Mg3B2Se6 (Pnnm)

Mg3B2Se6 was built from Mg3B2O6 (Pnnm) by replacing O by Se.

Structure relaxed by PBE in the program VASP. Also run on that structure: the hybrid HSE06@PBE (GPAW). Relaxed separately: the machine-learned potential MACE-MPA-0.

Computing times, on virtual CPUs of a shared server
Method | k-points | One run
PBE (VASP) | 4×3×2 | not given
HSE06@PBE (GPAW) | 2×2×1 | 3 min on 6 CPUs
MACE-MPA-0 | n/a | under 1 s on 1 CPU
One run is the wall time to compute the 22-atom cell from scratch, at fixed geometry with those k-points, plus any analysis of its bands, orbitals and charges, which differs between methods.

Property | Method and value
Band gap (eV) | PBE gives 1.31, HSE06@PBE gives 2.24
Formation energy (eV/atom) | PBE gives −0.669, MACE-MPA-0 gives −0.695
Volume per atom (Å³) | PBE gives 21.96, MACE-MPA-0 gives 22.03
Bulk modulus (GPa) | MACE-MPA-0 gives 46
Harmonic-mean electron mass (m_e) | PBE gives 0.634
Harmonic-mean hole mass (m_e) | PBE gives 0.97

In PBE the gap is indirect; the valence edge is mainly Se p; the conduction edge is mainly B p and Mg s.

At 0 K, MACE-MPA-0 finds no imaginary vibration in a supercell of 44 atoms.

The crystal is orthorhombic (Pnnm). Its primitive cell in POSCAR format:
Mg3B2Se6
1.0
5.9799 0 0
0 7.2013 0
0 0 11.2192
B Se Mg
4 12 6
Direct
0.0539 0.2525 0.5
0.4461 0.7525 0
0.9461 0.7475 0.5
0.5539 0.2475 0
0.2777 0.8063 0.149
0.7777 0.6937 0.351
0.2777 0.8063 0.851
0.7223 0.1937 0.851
0.7777 0.6937 0.649
0.2223 0.3063 0.649
0.2404 0.3264 0
0.7404 0.1736 0.5
0.2596 0.8264 0.5
0.7596 0.6736 0
0.7223 0.1937 0.149
0.2223 0.3063 0.351
0 0.5 0.818
0.5 0 0.682
0 0.5 0.182
0.5 0 0.318
0.5 0.5 0.5
0 0 0

Mg has 6 Se at 2.70 to 2.79 Å; B has 3 Se at 1.96 to 1.99 Å.